Relaxed structures: Na2H4BO4Cl

In Na2H4BO4Cl, one Cl atom in 4 was replaced by F, Br or Te. All runs used one cell of 48 atoms, in which the atoms and the lattice relaxed.

Na2H4BO4Cl (P4/nmm), relaxed in r2SCAN (our DFT code):
{"group": "P4/nmm", "origin": 2, "cell": {"a": 7.222, "c": 4.799}, "sites": [["B", "2b", 0.25, 0.75, 0.5], ["Cl", "2c", 0.25, 0.25, 0.2374], ["H", "8i", 0.0195, 0.25, 0.5652], ["Na", "4d", 0, 0, 0], ["O", "8i", 0.0871, 0.75, 0.3126]]}

Na2H4BO4Cl (P4/nmm), relaxed in r2SCAN+rVV10 (our DFT code):
{"group": "P4/nmm", "origin": 2, "cell": {"a": 7.172, "c": 4.767}, "sites": [["B", "2b", 0.25, 0.75, 0.5], ["Cl", "2c", 0.25, 0.25, 0.2362], ["H", "8i", 0.0213, 0.25, 0.5655], ["Na", "4d", 0, 0, 0], ["O", "8i", 0.0861, 0.75, 0.3113]]}

Na2H4BO4Cl (P4/nmm), relaxed in LDA (SIESTA):
{"group": "P4/nmm", "origin": 2, "cell": {"a": 7.068, "c": 4.634}, "sites": [["B", "2b", 0.25, 0.75, 0.5], ["Cl", "2c", 0.25, 0.25, 0.2571], ["H", "8i", 0.027, 0.25, 0.5596], ["Na", "4d", 0, 0, 0], ["O", "8i", 0.0837, 0.75, 0.3074]]}

F substituting for Cl in Na2H4BO4Cl (P4/nmm), 1 in 4, relaxed in r2SCAN (our DFT code):
{"group": "I4mm", "cell": {"a": 10.05, "c": 9.551}, "sites": [["B", "8c", 0.2475, 0.2475, 0.0007], ["Cl", "2a", 0, 0, 0.6237], ["Cl", "4b", 0, 0.5, 0.3673], ["F", "2a", 0, 0, 0.1143], ["H", "8c", 0.1088, 0.1088, 0.976], ["H", "8c", 0.117, 0.117, 0.4645], ["H", "16e", 0.1127, 0.3861, 0.5334], ["Na", "8d", 0, 0.2393, 0.2414], ["Na", "8d", 0, 0.2489, 0.7525], ["O", "8c", 0.1621, 0.1621, 0.9125], ["O", "8c", 0.1712, 0.1712, 0.4029], ["O", "16e", 0.1675, 0.3324, 0.0948]]}

F substituting for Cl in Na2H4BO4Cl (P4/nmm), 1 in 4, relaxed in PBEsol (our DFT code):
{"group": "I4mm", "cell": {"a": 10.09, "c": 9.517}, "sites": [["B", "8c", 0.2469, 0.2469, 0.001], ["Cl", "2a", 0, 0, 0.615], ["Cl", "4b", 0, 0.5, 0.3769], ["F", "2a", 0, 0, 0.0821], ["H", "8c", 0.1072, 0.1072, 0.9754], ["H", "8c", 0.1171, 0.1171, 0.4675], ["H", "16e", 0.113, 0.3867, 0.5319], ["Na", "8d", 0, 0.246, 0.2453], ["Na", "8d", 0, 0.2482, 0.7528], ["O", "8c", 0.1622, 0.1622, 0.912], ["O", "8c", 0.1712, 0.1712, 0.4035], ["O", "16e", 0.1672, 0.3322, 0.0955]]}

F substituting for Cl in Na2H4BO4Cl (P4/nmm), 1 in 4, relaxed in r2SCAN+rVV10 (our DFT code):
{"group": "I4mm", "cell": {"a": 9.98, "c": 9.496}, "sites": [["B", "8c", 0.2476, 0.2476, 0.0007], ["Cl", "2a", 0, 0, 0.6244], ["Cl", "4b", 0, 0.5, 0.3665], ["F", "2a", 0, 0, 0.1171], ["H", "8c", 0.108, 0.108, 0.9764], ["H", "8c", 0.1161, 0.1161, 0.4643], ["H", "16e", 0.1117, 0.3869, 0.5334], ["Na", "8d", 0, 0.2384, 0.2409], ["Na", "8d", 0, 0.249, 0.7524], ["O", "8c", 0.1615, 0.1615, 0.9122], ["O", "8c", 0.1706, 0.1706, 0.4022], ["O", "16e", 0.1669, 0.3328, 0.5952]]}

Br substituting for Cl in Na2H4BO4Cl (P4/nmm), 1 in 4, relaxed in r2SCAN (our DFT code):
{"group": "I4mm", "cell": {"a": 10.289, "c": 9.607}, "sites": [["B", "8c", 0.2489, 0.2489, 0.4998], ["Br", "2a", 0, 0, 0.1318], ["Cl", "2a", 0, 0, 0.6346], ["Cl", "4b", 0, 0.5, 0.3696], ["H", "8c", 0.1146, 0.1146, 0.4687], ["H", "8c", 0.1177, 0.1177, 0.9641], ["H", "16e", 0.1161, 0.3838, 0.0324], ["Na", "8d", 0, 0.2502, 0.7494], ["Na", "8d", 0, 0.2544, 0.2531], ["O", "8c", 0.1675, 0.1675, 0.4076], ["O", "8c", 0.1713, 0.1713, 0.9041], ["O", "16e", 0.1687, 0.3307, 0.5935]]}

Br substituting for Cl in Na2H4BO4Cl (P4/nmm), 1 in 4, relaxed in PBEsol (our DFT code):
{"group": "I4mm", "cell": {"a": 10.297, "c": 9.575}, "sites": [["B", "8c", 0.249, 0.249, 0.4998], ["Br", "2a", 0, 0, 0.125], ["Cl", "2a", 0, 0, 0.6248], ["Cl", "4b", 0, 0.5, 0.379], ["H", "8c", 0.1142, 0.1142, 0.4704], ["H", "8c", 0.1172, 0.1172, 0.9662], ["H", "16e", 0.1155, 0.3843, 0.0304], ["Na", "8d", 0, 0.2502, 0.7492], ["Na", "8d", 0, 0.2543, 0.2532], ["O", "8c", 0.1673, 0.1673, 0.4072], ["O", "8c", 0.1709, 0.1709, 0.9039], ["O", "16e", 0.1685, 0.331, 0.5936]]}

Br substituting for Cl in Na2H4BO4Cl (P4/nmm), 1 in 4, relaxed in r2SCAN+rVV10 (our DFT code):
{"group": "I4mm", "cell": {"a": 10.216, "c": 9.54}, "sites": [["B", "8c", 0.249, 0.249, 0.4999], ["Br", "2a", 0, 0, 0.1323], ["Cl", "2a", 0, 0, 0.6351], ["Cl", "4b", 0, 0.5, 0.3692], ["H", "8c", 0.1137, 0.1137, 0.4687], ["H", "8c", 0.1168, 0.1168, 0.9637], ["H", "16e", 0.1151, 0.3847, 0.0325], ["Na", "8d", 0, 0.2502, 0.7494], ["Na", "8d", 0, 0.2545, 0.2532], ["O", "8c", 0.167, 0.167, 0.407], ["O", "8c", 0.1708, 0.1708, 0.9034], ["O", "16e", 0.1683, 0.3313, 0.5942]]}

Br substituting for Cl in Na2H4BO4Cl (P4/nmm), 1 in 4, relaxed in LDA (SIESTA):
{"group": "I4mm", "cell": {"a": 10.064, "c": 9.273}, "sites": [["B", "8c", 0.2491, 0.2491, 0.4998], ["Br", "2a", 0, 0, 0.1243], ["Cl", "2a", 0, 0, 0.6244], ["Cl", "4b", 0, 0.5, 0.38], ["H", "8c", 0.1109, 0.1109, 0.4717], ["H", "8c", 0.114, 0.114, 0.9663], ["H", "16e", 0.112, 0.3873, 0.0297], ["Na", "8d", 0, 0.2503, 0.7491], ["Na", "8d", 0, 0.2543, 0.2534], ["O", "8c", 0.1658, 0.1658, 0.4051], ["O", "8c", 0.1696, 0.1696, 0.9009], ["O", "16e", 0.1672, 0.3327, 0.0961]]}

Te substituting for Cl in Na2H4BO4Cl (P4/nmm), 1 in 4, spin-polarized, relaxed in r2SCAN (our DFT code):
{"group": "I4mm", "cell": {"a": 10.407, "c": 9.66}, "sites": [["B", "8c", 0.2478, 0.2478, 0.4997], ["Cl", "2a", 0, 0, 0.6416], ["Cl", "4b", 0, 0.5, 0.372], ["H", "8c", 0.1134, 0.1134, 0.4738], ["H", "8c", 0.121, 0.121, 0.9532], ["H", "16e", 0.1154, 0.3804, 0.0324], ["Na", "8d", 0, 0.2513, 0.7474], ["Na", "8d", 0, 0.2598, 0.2619], ["O", "8c", 0.1652, 0.1652, 0.4122], ["O", "8c", 0.1768, 0.1768, 0.8987], ["O", "16e", 0.1692, 0.3296, 0.0931], ["Te", "2a", 0, 0, 0.1229]]}

Te substituting for Cl in Na2H4BO4Cl (P4/nmm), 1 in 4, spin-polarized, relaxed in PBEsol (our DFT code):
{"group": "I4mm", "cell": {"a": 10.401, "c": 9.632}, "sites": [["B", "8c", 0.2482, 0.2482, 0.4997], ["Cl", "2a", 0, 0, 0.6308], ["Cl", "4b", 0, 0.5, 0.3816], ["H", "8c", 0.1131, 0.1131, 0.4746], ["H", "8c", 0.1198, 0.1198, 0.956], ["H", "16e", 0.1146, 0.381, 0.0305], ["Na", "8d", 0, 0.2508, 0.7471], ["Na", "8d", 0, 0.2598, 0.2618], ["O", "8c", 0.1655, 0.1655, 0.4114], ["O", "8c", 0.1758, 0.1758, 0.8988], ["O", "16e", 0.1687, 0.3298, 0.0931], ["Te", "2a", 0, 0, 0.1209]]}

Te substituting for Cl in Na2H4BO4Cl (P4/nmm), 1 in 4, spin-polarized, relaxed in r2SCAN+rVV10 (our DFT code):
{"group": "I4mm", "cell": {"a": 10.333, "c": 9.585}, "sites": [["B", "8c", 0.2479, 0.2479, 0.4998], ["Cl", "2a", 0, 0, 0.6428], ["Cl", "4b", 0, 0.5, 0.3717], ["H", "8c", 0.1124, 0.1124, 0.4745], ["H", "8c", 0.1201, 0.1201, 0.952], ["H", "16e", 0.1141, 0.3809, 0.0326], ["Na", "8d", 0, 0.2518, 0.7473], ["Na", "8d", 0, 0.2598, 0.262], ["O", "8c", 0.1645, 0.1645, 0.4121], ["O", "8c", 0.1765, 0.1765, 0.8973], ["O", "16e", 0.1683, 0.3298, 0.0938], ["Te", "2a", 0, 0, 0.1229]]}
